Relaxed structures from a DFT study of As on O's site in TiO2 (P42/mnm)

They can include metastable forms and reference structures, such as a clean host or a free molecule. Learned potentials proposed many of the starting structures, and made any amorphous part.

A periodic cell (AsO127Ti64, charge +3), relaxed in r2SCAN:
192
Lattice="-9.1927 -9.1927 0 9.1927 -9.1927 0 0 -9.1927 11.8124" pbc="T T T"
O -3.206 -12.406 0
O 1.39 -12.442 0.029
O -1.41 -10.609 0.011
O 7.736 -10.622 0.013
Ti 9.006 -9.318 0.018
Ti -4.579 -9.214 0.012
Ti -0.029 -9.193 0.003
Ti 4.552 -9.23 0.005
O -3.193 -7.817 0.046
O 1.371 -7.804 0.004
O 5.95 -7.808 0.031
O 3.178 -6.004 0.014
Ti -0.014 -4.592 0.003
O 1.363 -3.177 0.012
Ti -0.075 -13.78 0.065
Ti 4.662 -13.602 0.146
O 3.253 -15.021 0.319
O -8.274 -10.007 1.427
O -5.576 -8.292 1.448
O -0.868 -17.445 1.457
Ti -2.329 -16.071 1.471
O 0.867 -14.791 1.468
O -3.712 -14.684 1.47
O -5.521 -12.879 1.47
O -0.914 -12.919 1.491
Ti -6.9 -11.475 1.477
Ti -2.338 -11.484 1.466
Ti 2.269 -11.467 1.501
O -3.717 -10.094 1.493
O 0.89 -10.102 1.472
O 5.474 -10.122 1.486
O -0.909 -8.295 1.478
O 3.661 -8.323 1.476
Ti -2.314 -6.875 1.481
Ti 2.277 -6.909 1.478
O 0.875 -5.5 1.475
O -3.655 -5.433 1.525
O -0.936 -3.697 1.481
O 3.755 -12.801 1.567
Ti 6.902 -11.466 1.578
Ti 2.42 -15.971 1.713
O -3.204 -17.006 2.938
Ti -4.627 -13.79 2.922
O -7.831 -12.364 2.933
O -3.22 -12.402 2.942
O 1.401 -12.428 2.946
O -1.413 -10.608 2.935
Ti -0.026 -9.197 2.94
O -3.244 -7.774 2.946
O 3.177 -6.005 2.941
Ti -0.018 -4.592 2.941
Ti 0.047 -18.328 2.959
O 1.41 -16.97 3.014
O -1.42 -15.197 2.962
Ti 0.004 -13.83 2.995
O 6.017 -12.367 3.005
O -6.018 -10.583 2.956
O 3.163 -10.581 2.975
O 7.804 -10.568 2.953
Ti -4.624 -9.181 2.977
Ti 4.587 -9.198 2.958
O 1.373 -7.804 2.954
O -1.4 -6.005 2.974
O 3.23 -15.151 3.066
Ti 4.67 -13.728 3.05
O 0.883 -19.277 4.434
O -0.909 -17.492 4.436
O 3.674 -17.488 4.449
Ti -2.304 -16.109 4.43
O -3.725 -14.709 4.404
O -5.527 -12.905 4.412
O -0.906 -12.905 4.419
O 8.281 -12.881 4.437
Ti -6.919 -11.493 4.433
Ti -2.318 -11.51 4.38
Ti 2.273 -11.499 4.444
O -3.718 -10.094 4.415
O 0.867 -10.113 4.422
O 5.487 -10.087 4.447
O -0.935 -8.316 4.418
O 3.681 -8.289 4.43
Ti -2.309 -6.906 4.432
Ti 2.28 -6.901 4.399
O 0.891 -5.491 4.424
O 0.894 -14.704 4.453
O 5.501 -14.674 4.474
O 3.699 -12.875 4.466
Ti 6.912 -11.452 4.501
Ti 2.269 -16.12 4.583
Ti -4.63 -13.851 5.835
O 1.375 -21.592 5.913
O -1.397 -19.784 5.947
O 3.168 -19.787 5.899
Ti -0.027 -18.398 5.921
Ti 4.578 -18.406 5.921
O -3.227 -16.983 5.918
O 5.963 -16.992 5.91
O -6.036 -15.212 5.909
O -1.407 -15.201 5.893
O 7.776 -15.202 5.904
Ti -0.028 -13.798 5.932
O -3.213 -12.408 5.865
O 1.379 -12.398 5.921
O 5.99 -12.38 5.919
O -1.422 -10.612 5.89
O 3.172 -10.591 5.91
Ti -0.017 -9.198 5.871
Ti 4.554 -9.182 5.907
O 1.359 -7.807 5.877
Ti -0.014 -4.613 5.875
O 1.375 -16.997 5.957
O 3.189 -15.19 5.958
Ti 4.582 -13.783 5.957
Ti -6.972 -16.122 7.348
O -5.473 -12.836 7.314
Ti -2.327 -11.509 7.276
O -0.926 -22.105 7.4
Ti -2.359 -20.678 7.424
Ti 2.25 -20.672 7.387
O -3.713 -19.289 7.383
O 0.89 -19.292 7.4
O -5.56 -17.51 7.403
O -0.903 -17.484 7.394
O 3.652 -17.521 7.393
Ti -2.312 -16.099 7.386
Ti 6.857 -16.099 7.376
O -8.344 -14.73 7.373
O -3.682 -14.656 7.355
O 0.875 -14.697 7.408
O 5.489 -14.672 7.402
O -0.939 -12.908 7.385
O 3.679 -12.879 7.407
Ti 2.286 -11.501 7.391
O -3.718 -10.122 7.387
O 0.877 -10.091 7.364
O -0.953 -8.332 7.36
Ti 2.288 -16.088 7.47
O -5.974 -15.083 8.588
Ti -4.568 -13.646 8.712
Ti -0.089 -23.001 8.804
O -3.19 -17.011 8.829
O 5.915 -16.978 8.824
O -1.424 -10.662 8.829
Ti -0.127 -9.313 8.785
O -3.209 -21.595 8.88
O 1.388 -21.643 8.851
O 3.196 -19.852 8.891
O -1.411 -19.798 8.87
Ti -4.61 -18.406 8.86
Ti -0.026 -18.394 8.877
Ti 4.544 -18.421 8.865
O -7.975 -16.995 8.933
O 1.375 -16.995 8.891
O -1.449 -15.168 8.894
O 3.184 -15.197 8.884
O 7.785 -15.228 8.883
Ti -0.022 -13.791 8.875
Ti 4.578 -13.791 8.893
O -3.212 -12.393 8.873
O 1.358 -12.368 8.865
O 3.166 -10.572 8.879
O 3.614 -22.299 10.343
O -0.881 -22.113 10.344
Ti 2.223 -20.75 10.346
O -3.712 -19.313 10.344
O 0.881 -19.325 10.344
O 5.498 -19.291 10.333
O 8.093 -17.605 10.268
O -0.924 -17.508 10.345
O 3.663 -17.514 10.347
O -5.359 -17.379 10.334
Ti 6.812 -16.165 10.329
Ti -2.326 -16.097 10.338
O 0.882 -14.686 10.345
O 5.454 -14.696 10.344
O -0.923 -12.874 10.347
O 3.665 -12.884 10.343
Ti -2.325 -11.501 10.303
Ti 2.256 -11.47 10.346
O 0.966 -23.993 10.387
Ti -2.299 -20.696 10.352
Ti 2.277 -16.101 10.377
Ti -5.852 -15.503 10.364
O -3.893 -14.868 10.361
O 0.872 -10.048 10.364
As -7.98 -16.572 10.677
O -1.411 -24.415 11.773
O 3.204 -19.854 11.786
O -6.011 -19.764 11.795
O -1.441 -15.171 11.791
Ti 4.566 -13.787 11.799
O -3.184 -12.369 11.8

A periodic cell (AsO127Ti64, atomic moments summing to 0.7 μB), relaxed in r2SCAN:
192
Lattice="-9.1927 -9.1927 0 9.1927 -9.1927 0 0 -9.1927 11.8124" pbc="T T T"
O -1.388 -15.199 0
O 3.221 -15.093 0.005
Ti -0.032 -13.761 -0.001
O 1.4 -12.399 0
Ti 0.001 -9.197 0
Ti 4.589 -9.209 0.001
Ti 8.688 -9.249 0.01
Ti -4.553 -9.147 0.002
O -3.169 -7.806 0.001
O 1.398 -7.805 -0.001
O 5.997 -7.807 0
O 3.189 -5.99 0
Ti -4.515 -4.553 0.004
Ti -0.019 -4.606 0.001
Ti 4.518 -4.522 0
O 1.382 -3.21 -0.001
O -1 -17.504 1.533
Ti -2.365 -16.021 1.484
O -3.719 -14.67 1.463
O 0.927 -14.672 1.48
O -5.518 -12.857 1.476
O -0.903 -12.894 1.472
O 3.688 -12.916 1.51
Ti -2.314 -11.474 1.467
Ti 2.302 -11.504 1.483
Ti -6.991 -11.434 1.47
O -8.431 -10.177 1.515
O -3.72 -10.107 1.465
O 0.901 -10.106 1.471
O 5.502 -10.109 1.475
O -0.896 -8.296 1.472
O 3.695 -8.306 1.469
O -5.395 -8.199 1.507
Ti -2.284 -6.896 1.495
Ti 2.291 -6.903 1.473
O -3.706 -5.512 1.495
O 0.893 -5.505 1.47
O -0.928 -3.734 1.491
Ti 2.456 -15.804 1.572
Ti 6.858 -11.538 1.555
O -1.403 -15.188 2.944
Ti -4.623 -13.773 2.944
O -3.204 -12.393 2.936
O -6.037 -10.557 2.936
O -1.405 -10.593 2.938
Ti -4.639 -9.175 2.943
Ti 0.007 -9.205 2.949
O 1.397 -7.804 2.934
O 3.195 -5.991 2.936
Ti 0.077 -18.35 2.975
O -3.227 -16.972 2.955
O 1.401 -16.973 2.987
Ti -0.022 -13.777 2.983
Ti 4.622 -13.758 2.994
O -7.8 -12.407 2.967
O 1.398 -12.398 2.957
O 5.992 -12.413 2.995
O 3.198 -10.601 2.95
O 7.76 -10.614 2.962
Ti 4.592 -9.194 2.958
O -3.18 -7.802 2.971
O -1.396 -6.004 2.959
Ti 0.012 -4.6 2.955
O 3.269 -15.167 3.147
O 0.886 -19.291 4.44
O -0.917 -17.497 4.445
O 3.688 -17.504 4.449
Ti -2.298 -16.104 4.431
O -3.696 -14.68 4.405
O 0.891 -14.694 4.433
O -5.496 -12.871 4.414
O -0.902 -12.891 4.426
O 8.29 -12.896 4.435
Ti -6.893 -11.498 4.43
Ti -2.341 -11.494 4.404
Ti 2.299 -11.498 4.436
O -3.697 -10.096 4.43
O 0.896 -10.104 4.42
O 5.497 -10.1 4.428
O -0.9 -8.3 4.423
O 3.692 -8.307 4.422
Ti -2.304 -6.902 4.43
Ti 2.312 -6.894 4.415
O 0.893 -5.51 4.429
Ti 2.267 -16.127 4.474
O 5.526 -14.676 4.467
O 3.71 -12.876 4.457
Ti 6.94 -11.464 4.469
O -1.395 -19.788 5.928
O 3.19 -19.782 5.902
Ti -0.014 -18.381 5.928
O -3.207 -16.989 5.898
O 1.392 -17.005 5.947
O 5.988 -16.989 5.912
O -5.994 -15.188 5.856
O -1.395 -15.196 5.893
Ti -4.592 -13.815 5.886
Ti -0.004 -13.807 5.917
Ti 4.606 -13.808 5.929
O -7.795 -12.394 5.9
O -3.197 -12.389 5.885
O 1.397 -12.396 5.909
O 5.995 -12.391 5.926
O -1.396 -10.595 5.881
O 3.191 -10.593 5.909
Ti -4.589 -9.206 5.907
Ti -0.013 -9.19 5.89
Ti 4.604 -9.212 5.906
O 1.389 -7.81 5.864
O -1.393 -6.004 5.919
Ti -0.002 -4.611 5.9
O 3.197 -15.19 5.95
Ti -6.926 -16.144 7.349
O -3.669 -14.677 7.344
Ti -2.259 -11.466 7.333
O -0.899 -22.084 7.387
Ti -2.332 -20.696 7.4
Ti 2.294 -20.684 7.375
O -3.695 -19.29 7.382
O 0.894 -19.296 7.391
O -5.504 -17.504 7.363
O -0.9 -17.492 7.388
O 3.695 -17.498 7.391
Ti -2.309 -16.09 7.38
Ti 2.314 -16.091 7.403
Ti 6.898 -16.099 7.382
O -8.301 -14.693 7.376
O 0.892 -14.705 7.38
O 5.497 -14.684 7.406
O -5.482 -12.872 7.352
O -0.901 -12.896 7.377
O 3.698 -12.875 7.397
Ti 2.295 -11.498 7.381
O -3.696 -10.101 7.383
O 0.887 -10.1 7.371
O -0.916 -8.306 7.366
O -5.929 -15.162 8.658
Ti -0.009 -22.982 8.833
O -7.793 -16.975 8.821
O -3.179 -16.996 8.839
Ti -4.576 -13.749 8.818
O -3.2 -12.414 8.815
O 1.396 -12.413 8.84
O -1.432 -10.61 8.845
Ti 0.066 -9.162 8.845
O -3.203 -21.587 8.872
O 1.399 -21.589 8.852
O -1.406 -19.786 8.87
O 3.198 -19.793 8.861
Ti -4.629 -18.379 8.87
Ti 0 -18.392 8.868
Ti 4.593 -18.393 8.857
O 1.398 -16.997 8.875
O 5.97 -16.974 8.858
O -1.398 -15.197 8.852
O 3.195 -15.185 8.876
O 7.794 -15.189 8.868
Ti 0.014 -13.796 8.859
Ti 4.567 -13.774 8.869
O 3.159 -10.56 8.873
Ti -6.712 -15.803 10.245
O 0.934 -23.864 10.332
O -0.902 -22.087 10.339
O 3.684 -22.112 10.301
Ti -2.308 -20.674 10.338
Ti 2.296 -20.698 10.332
O -3.72 -19.299 10.347
O 0.9 -19.298 10.339
O 5.503 -19.302 10.336
O -0.898 -17.489 10.339
O 3.696 -17.498 10.342
O 8.197 -17.506 10.286
O -5.391 -17.388 10.302
Ti -2.295 -16.084 10.316
Ti 2.293 -16.096 10.345
Ti 6.823 -16.029 10.326
O -3.714 -14.709 10.315
O 0.893 -14.699 10.341
O 5.474 -14.672 10.349
O -0.925 -12.926 10.318
O 3.677 -12.861 10.335
Ti -2.327 -11.537 10.251
Ti 2.202 -11.435 10.339
O 0.767 -10.186 10.288
O -3.204 -21.583 11.81
O 5.945 -21.599 11.809
O -1.403 -19.782 11.811
O 3.21 -19.811 11.811
O -6.097 -19.682 11.81
As -7.653 -17.336 11.802
O -1.41 -15.188 11.811
O -1.456 -10.803 11.81

A periodic cell (AsO127Ti64, charge +5), relaxed in r2SCAN:
192
Lattice="-9.1927 -9.1927 0 9.1927 -9.1927 0 0 -9.1927 11.8124" pbc="T T T"
O -1.416 -15.134 0.005
Ti -4.603 -13.792 0.016
Ti -0.014 -13.695 0.048
O -3.197 -12.396 0.002
O 5.99 -12.346 0.015
O -5.962 -10.661 0.008
O -1.382 -10.609 0.002
O 3.191 -10.573 0.004
Ti -4.568 -9.35 0.037
Ti -0.011 -9.193 0.017
O 1.38 -7.788 0.003
O -1.399 -6 0.025
Ti 4.582 -13.57 0.07
Ti -0.106 -0.266 0.057
O -0.81 -17.456 1.41
O 0.954 -14.732 1.396
O -5.558 -8.32 1.428
O -0.965 -8.298 1.447
Ti -2.222 -16.097 1.454
O -3.704 -14.702 1.466
O -5.506 -12.906 1.476
O -0.886 -12.895 1.497
O 3.667 -12.859 1.516
Ti -6.873 -11.542 1.51
Ti -2.292 -11.505 1.469
Ti 2.282 -11.421 1.482
O -8.244 -10.059 1.455
O -3.663 -10.074 1.499
O 0.884 -10.068 1.476
O 5.499 -10.087 1.474
O 3.708 -8.274 1.466
Ti 2.293 -6.886 1.473
Ti -2.386 -6.848 1.493
O 0.895 -5.477 1.47
O -3.691 -5.419 1.485
O -0.918 -3.678 1.468
Ti 2.465 -15.955 1.606
Ti 6.891 -11.468 1.576
O -3.177 -16.987 2.939
O 1.44 -16.943 2.917
O -1.38 -15.194 2.942
Ti -4.577 -13.822 2.931
O -3.199 -12.391 2.938
O 1.397 -12.393 2.942
O -5.997 -10.596 2.94
O -1.394 -10.589 2.944
O 3.189 -10.573 2.948
O 7.814 -10.557 2.943
Ti -0.04 -9.152 2.926
Ti 4.62 -9.172 2.93
O -3.246 -7.764 2.943
O 1.383 -7.779 2.948
O -1.427 -5.994 2.924
Ti -0.027 -4.585 2.927
Ti 0.081 -18.323 2.98
O 3.246 -15.161 2.993
Ti 0.038 -13.806 2.994
Ti 4.654 -13.718 3.005
O -7.814 -12.377 2.952
O 6 -12.354 2.976
Ti -4.642 -9.164 2.979
O 3.195 -5.995 2.959
O 0.907 -19.24 4.422
O -0.887 -17.456 4.412
O 3.674 -17.483 4.433
Ti -2.305 -16.083 4.41
O -3.693 -14.679 4.421
O 0.9 -14.7 4.44
O 5.51 -14.664 4.433
O -5.501 -12.883 4.414
O -0.901 -12.906 4.405
O 3.699 -12.878 4.441
O 8.287 -12.888 4.428
Ti -6.897 -11.48 4.443
Ti -2.307 -11.477 4.378
Ti 2.285 -11.477 4.41
O -3.707 -10.078 4.41
O 0.896 -10.065 4.41
O 5.499 -10.076 4.43
O -0.905 -8.271 4.418
O 3.685 -8.285 4.419
Ti -2.307 -6.881 4.443
Ti 2.293 -6.89 4.409
O 0.897 -5.498 4.412
Ti 2.265 -16.113 4.529
Ti 6.93 -11.441 4.489
Ti -4.602 -13.768 5.85
Ti 0.023 -9.139 5.845
O 1.381 -21.562 5.895
O -1.385 -19.771 5.917
O 3.188 -19.767 5.906
Ti 4.602 -18.385 5.919
Ti -0.062 -18.335 5.92
O -3.227 -16.967 5.9
O 1.38 -16.976 5.935
O 5.992 -16.977 5.894
O -5.983 -15.185 5.92
O -1.426 -15.187 5.925
O 3.196 -15.188 5.906
Ti -0.042 -13.794 5.924
Ti 4.613 -13.797 5.912
O -3.198 -12.363 5.894
O 1.385 -12.39 5.89
O 5.998 -12.378 5.904
O -1.384 -10.577 5.874
O 3.193 -10.599 5.905
Ti 4.554 -9.177 5.868
O 1.411 -7.771 5.938
O -1.385 -6.006 5.906
Ti 0.026 -4.616 5.859
O -5.534 -12.857 7.338
Ti 2.305 -11.555 7.337
Ti -2.277 -11.449 7.282
O -0.905 -22.085 7.352
Ti -2.306 -20.709 7.408
Ti 2.243 -20.629 7.374
O -3.663 -19.276 7.358
O 0.881 -19.255 7.37
O -5.52 -17.52 7.4
O -0.961 -17.49 7.401
O 3.708 -17.467 7.39
Ti -6.841 -16.06 7.376
Ti 2.311 -16.07 7.438
Ti 6.904 -16.099 7.39
Ti -2.418 -16.036 7.368
O -8.246 -14.662 7.395
O 0.897 -14.672 7.382
O 5.488 -14.7 7.388
O -3.692 -14.615 7.37
O -0.905 -12.866 7.381
O 3.69 -12.904 7.379
O -3.685 -10.078 7.377
O 0.918 -10.098 7.357
O -0.902 -8.324 7.378
Ti -0.011 -9.342 8.738
Ti -0.04 -22.935 8.782
O 3.187 -19.766 8.843
Ti -4.588 -18.54 8.803
Ti -0.014 -18.384 8.829
O -1.399 -15.194 8.823
O 7.787 -15.161 8.836
Ti 4.584 -13.781 8.85
Ti -4.643 -13.585 8.78
O -3.2 -12.353 8.813
O 3.213 -10.649 8.838
O -3.199 -21.59 8.856
O 1.389 -21.57 8.861
O -1.383 -19.801 8.853
Ti 4.594 -18.38 8.862
O -7.867 -16.956 8.853
O 1.383 -16.98 8.862
O 6.05 -17.014 8.891
O -5.817 -15.217 8.883
O 3.191 -15.177 8.874
Ti 0.014 -13.766 8.854
O 1.373 -12.373 8.862
O -1.409 -10.57 8.893
O -3.406 -16.848 8.979
O 0.813 -23.952 10.315
O -0.871 -22.071 10.327
O 3.694 -22.03 10.33
Ti -2.263 -20.701 10.344
Ti 2.257 -20.629 10.325
O -3.647 -19.301 10.33
O 0.889 -19.264 10.333
O 5.481 -19.305 10.333
O -5.582 -17.698 10.337
O -0.932 -17.497 10.332
O 3.705 -17.471 10.335
Ti -4.957 -15.993 10.341
Ti -2.098 -16.048 10.332
Ti 6.832 -16.004 10.336
O 0.878 -14.684 10.333
O 5.488 -14.683 10.333
O -3.665 -14.593 10.336
O -0.938 -12.892 10.331
O 3.686 -12.898 10.331
Ti -2.366 -11.548 10.288
Ti 2.31 -11.517 10.335
O 8.558 -17.262 10.395
Ti 2.283 -16.092 10.357
O 0.927 -10.041 10.356
As -8.134 -16.467 10.521
O -3.409 -16.85 11.683
O 1.396 -21.571 11.803
O 7.747 -19.801 11.793
Ti 4.603 -18.372 11.801
O 6.058 -17.015 11.78
O -5.835 -15.228 11.791
O 3.187 -15.181 11.808
Ti 0.011 -13.759 11.808
O 1.369 -12.373 11.803

A periodic cell (AsO51Ti26, charge +5), relaxed in r2SCAN:
78
Lattice="9.1927 0 -2.9531 0 4.5963 -8.8593 4.5963 9.1927 0" pbc="T T T"
O 8.467 5.626 -10.466
O 10.043 8.094 -10.446
Ti 6.688 6.884 -10.276
O 8.303 10.062 -10.308
O 10.108 12.857 -10.349
Ti 11.467 11.416 -10.248
Ti 4.629 4.524 -8.873
O 6.025 5.931 -8.857
O 3.181 7.733 -8.869
O 7.787 7.751 -8.889
O 10.626 10.509 -8.856
O 5.989 10.612 -8.87
O 7.842 12.355 -8.883
O 12.408 12.396 -8.905
Ti 4.544 13.361 -8.907
Ti 9.351 4.629 -8.822
Ti 9.132 9.109 -8.806
Ti 4.634 9.241 -8.827
O 0.973 3.715 -7.409
O 5.531 3.664 -7.389
O 3.732 5.459 -7.402
O 8.348 5.464 -7.407
Ti 6.974 6.827 -7.368
O 10.084 8.229 -7.394
O 5.492 8.26 -7.399
O 8.312 10.045 -7.407
O 3.709 10.053 -7.376
O 12.953 10.121 -7.39
Ti 7 11.499 -7.414
Ti 11.553 11.501 -7.431
Ti 11.484 6.863 -7.315
Ti 2.676 6.978 -7.219
O 1.501 6.009 -5.964
O 7.819 3.138 -5.901
O 3.254 3.166 -5.92
Ti 9.18 4.445 -5.911
Ti 4.678 4.543 -5.891
O 10.624 5.929 -5.913
O 6.011 5.991 -5.918
O 7.796 7.785 -5.927
Ti 9.216 9.127 -5.889
Ti 4.726 9.227 -5.925
O 10.617 10.531 -5.936
O 6.043 10.597 -5.947
O 3.288 7.835 -5.791
Ti 2.351 2.22 -4.499
Ti 6.768 2.193 -4.493
O 0.945 3.685 -4.463
O 3.742 5.486 -4.455
O 8.289 5.506 -4.52
Ti 11.479 6.839 -4.507
Ti 6.845 6.959 -4.464
O 5.569 3.683 -4.417
O 10.075 3.657 -4.353
O 5.547 8.338 -4.396
O 10.102 8.258 -4.43
O 8.309 10.057 -4.44
O 8.363 0.89 -4.335
O 6.005 1.376 -2.952
O 7.961 3.108 -2.958
O 3.269 3.219 -3.033
Ti 4.634 4.713 -2.974
Ti 9.144 4.926 -3.024
O 6.033 5.992 -2.963
O 10.608 5.986 -2.95
O 7.85 7.733 -2.964
O 12.364 7.678 -2.951
Ti 4.601 9.307 -2.963
O 1.433 1.453 -2.926
O 3.204 7.792 -2.935
Ti 9.191 9.12 -2.946
As 9.439 2.181 -2.694
Ti 2.515 2.407 -1.641
O 3.687 0.884 -1.462
O 5.501 3.689 -1.495
O 3.702 5.466 -1.483
Ti 6.921 6.88 -1.495
O 5.565 8.298 -1.51

A periodic cell (AsO51Ti26, charge +5), relaxed in r2SCAN:
78
Lattice="9.1927 0 -2.9531 0 4.5963 -8.8593 4.5963 9.1927 0" pbc="T T T"
O 8.435 5.559 -10.464
O 10.064 8.178 -10.486
Ti 6.769 6.875 -10.291
O 8.301 10.108 -10.285
O 10.117 12.87 -10.35
Ti 11.465 11.445 -10.239
Ti 4.66 4.543 -8.865
Ti 9.323 4.723 -8.886
O 6.041 5.959 -8.865
O 3.207 7.754 -8.876
O 7.818 7.752 -8.889
Ti 9.213 9.067 -8.858
Ti 4.649 9.263 -8.854
O 10.643 10.522 -8.851
O 6.002 10.639 -8.874
O 7.845 12.395 -8.878
O 12.406 12.406 -8.9
Ti 4.54 13.396 -8.835
O 0.98 3.71 -7.381
O 5.533 3.695 -7.385
O 3.712 5.502 -7.413
O 8.339 5.483 -7.389
Ti 6.919 6.909 -7.368
O 10.103 8.247 -7.392
O 5.516 8.291 -7.399
O 3.727 10.072 -7.388
O 8.338 10.052 -7.434
O 12.979 10.147 -7.374
Ti 7.034 11.469 -7.431
Ti 11.564 11.53 -7.431
Ti 11.516 6.901 -7.293
Ti 2.593 7.025 -7.239
Ti 9.141 4.522 -5.973
O 1.479 6.049 -5.958
O 6.06 10.6 -5.954
O 3.261 3.191 -5.929
O 7.814 3.175 -5.903
Ti 4.633 4.606 -5.914
O 10.648 5.935 -5.903
O 6.011 6.022 -5.917
O 7.809 7.807 -5.933
Ti 9.197 9.189 -5.905
Ti 4.693 9.273 -5.925
O 10.634 10.552 -5.939
O 3.282 7.853 -5.82
Ti 2.31 2.311 -4.527
Ti 6.73 2.261 -4.498
O 0.933 3.703 -4.469
O 3.748 5.526 -4.455
O 8.305 5.526 -4.508
Ti 11.476 6.867 -4.491
Ti 6.876 6.966 -4.475
O 5.564 3.727 -4.436
O 10.111 8.271 -4.445
O 5.56 8.359 -4.396
O 8.321 10.081 -4.445
O 8.457 1.038 -4.309
O 10.046 3.558 -4.31
As 9.466 2.265 -3.059
O 3.297 3.254 -3.073
O 6.023 1.386 -2.966
O 7.943 3.151 -2.963
Ti 4.673 4.737 -2.972
Ti 9.129 4.962 -2.971
O 6.048 6.028 -2.962
O 10.615 5.998 -2.958
O 12.372 7.698 -2.953
O 7.862 7.759 -2.964
Ti 9.22 9.147 -2.986
Ti 4.683 9.317 -2.977
O 1.483 1.469 -2.917
O 3.215 7.825 -2.919
Ti 2.639 2.41 -1.658
O 3.728 0.901 -1.476
O 5.528 3.694 -1.509
O 3.723 5.48 -1.487
Ti 6.932 6.947 -1.495
O 5.565 8.344 -1.481

A periodic cell (AsO51Ti26, charge +5), relaxed in HSE06:
78
Lattice="9.1927 0 -2.9531 0 4.5963 -8.8593 4.5963 9.1927 0" pbc="T T T"
O 8.345 5.438 -10.386
O 10.08 8.242 -10.388
Ti 7.133 6.823 -10.339
O 8.268 10.049 -10.3
O 10.126 12.841 -10.331
Ti 11.439 11.43 -10.186
O 5.8 6.117 -8.984
O 10.606 6.024 -8.887
Ti 4.672 4.438 -8.823
Ti 9.287 4.584 -8.823
O 7.805 7.736 -8.847
O 3.353 7.758 -8.849
Ti 9.199 9.125 -8.841
Ti 4.636 9.428 -8.804
O 10.562 10.551 -8.817
O 5.998 10.661 -8.828
O 7.828 12.335 -8.834
O 12.372 12.323 -8.836
Ti 4.448 13.42 -8.804
O 8.235 5.442 -7.45
O 0.926 3.694 -7.384
O 3.639 5.463 -7.414
Ti 6.772 6.973 -7.386
O 10.063 8.281 -7.365
O 5.519 8.378 -7.362
O 12.865 10.042 -7.352
O 8.285 10.063 -7.375
O 5.481 3.703 -7.335
Ti 11.347 6.88 -7.347
Ti 2.457 7.054 -7.262
O 3.689 10.088 -7.34
Ti 11.538 11.424 -7.311
Ti 6.995 11.5 -7.319
Ti 8.996 4.606 -5.977
Ti 4.524 4.671 -5.957
O 7.713 3.188 -5.888
O 5.961 6.03 -5.93
O 10.529 5.958 -5.907
O 3.199 7.805 -5.885
O 7.758 7.769 -5.932
Ti 9.136 9.237 -5.883
Ti 4.711 9.319 -5.875
O 3.193 3.193 -5.843
O 6.02 10.632 -5.845
O 10.577 10.574 -5.837
Ti 6.926 6.873 -4.481
Ti 6.653 2.426 -4.376
O 9.893 3.604 -4.449
O 0.899 3.726 -4.401
O 5.479 3.79 -4.429
O 3.656 5.532 -4.438
O 8.261 5.496 -4.438
Ti 11.33 6.751 -4.421
O 5.482 8.299 -4.419
O 10.071 8.265 -4.435
O 8.263 10.046 -4.399
O 8.512 1.048 -4.341
Ti 2.348 2.335 -4.319
Ti 4.58 4.852 -2.994
O 7.804 7.738 -2.954
Ti 4.503 8.978 -3.023
Ti 9.202 9.032 -2.983
O 1.281 1.422 -2.949
O 3.362 3.162 -2.916
O 7.735 3.187 -2.944
Ti 9.116 4.66 -2.894
O 10.539 5.934 -2.947
O 5.987 6.054 -2.939
O 12.308 7.703 -2.945
O 3.133 7.759 -2.917
O 5.817 1.504 -2.838
O 3.657 0.688 -1.461
O 5.483 3.776 -1.455
O 3.672 5.532 -1.46
Ti 6.929 6.935 -1.462
Ti 4.189 2.417 -1.431
O 5.492 8.297 -1.448
As 0.969 1.902 -1.292

A periodic cell (AsO51Ti26, charge +3), relaxed in HSE06:
78
Lattice="9.1927 0 -2.9531 0 4.5963 -8.8593 4.5963 9.1927 0" pbc="T T T"
O 8.285 5.477 -10.358
O 10.08 8.246 -10.353
Ti 7.039 6.881 -10.332
O 8.268 10.044 -10.308
O 10.154 12.837 -10.331
Ti 11.508 11.446 -10.213
Ti 9.295 4.619 -8.87
O 10.598 6.02 -8.858
O 5.836 6.076 -8.917
O 7.774 7.754 -8.858
Ti 9.21 9.158 -8.88
Ti 4.706 4.452 -8.825
Ti 4.631 9.395 -8.798
O 10.57 10.561 -8.835
O 5.997 10.661 -8.84
O 7.836 12.328 -8.835
O 12.379 12.339 -8.835
O 3.388 7.813 -8.689
O 0.921 3.761 -7.413
O 3.643 5.451 -7.403
O 8.241 5.452 -7.415
Ti 6.804 6.925 -7.392
O 10.053 8.281 -7.372
O 8.259 10.068 -7.376
O 12.851 10.05 -7.365
Ti 6.946 11.556 -7.358
O 5.504 3.698 -7.338
Ti 11.342 6.905 -7.285
O 5.56 8.378 -7.339
O 3.718 10.099 -7.323
Ti 11.517 11.438 -7.332
Ti 2.485 7.022 -7.203
Ti 9.016 4.563 -5.955
O 3.189 3.189 -5.866
O 7.743 3.151 -5.888
Ti 4.546 4.632 -5.911
O 5.957 6.031 -5.92
O 10.542 5.958 -5.888
O 7.77 7.758 -5.912
Ti 4.747 9.262 -5.856
Ti 9.083 9.253 -5.912
O 6.001 10.642 -5.863
O 10.524 10.6 -5.889
O 3.223 7.804 -5.842
Ti 6.905 6.895 -4.475
Ti 2.294 2.332 -4.356
Ti 6.716 2.289 -4.384
O 9.936 3.637 -4.417
O 0.892 3.72 -4.42
O 5.505 3.775 -4.447
O 3.675 5.519 -4.444
O 8.253 5.481 -4.434
Ti 11.381 6.754 -4.392
O 5.494 8.316 -4.388
O 10.094 8.267 -4.445
O 8.247 10.017 -4.397
O 12.746 10.006 -4.407
O 3.353 3.199 -3.05
O 7.724 3.164 -2.953
Ti 4.615 4.79 -3.02
O 7.816 7.722 -2.954
Ti 9.238 9.013 -3.002
Ti 13.586 9.034 -2.994
Ti 4.442 9.098 -2.965
O 1.219 1.446 -2.932
O 5.811 1.48 -2.872
Ti 9.124 4.637 -2.926
O 10.55 5.944 -2.94
O 5.992 6.045 -2.926
O 3.148 7.727 -2.932
O 12.359 7.705 -2.942
O 3.681 0.626 -1.456
O 5.405 3.731 -1.459
O 3.663 5.49 -1.458
Ti 6.891 6.957 -1.468
O 5.491 8.326 -1.451
Ti 3.938 2.408 -1.447
As 1.484 2.021 -1.253
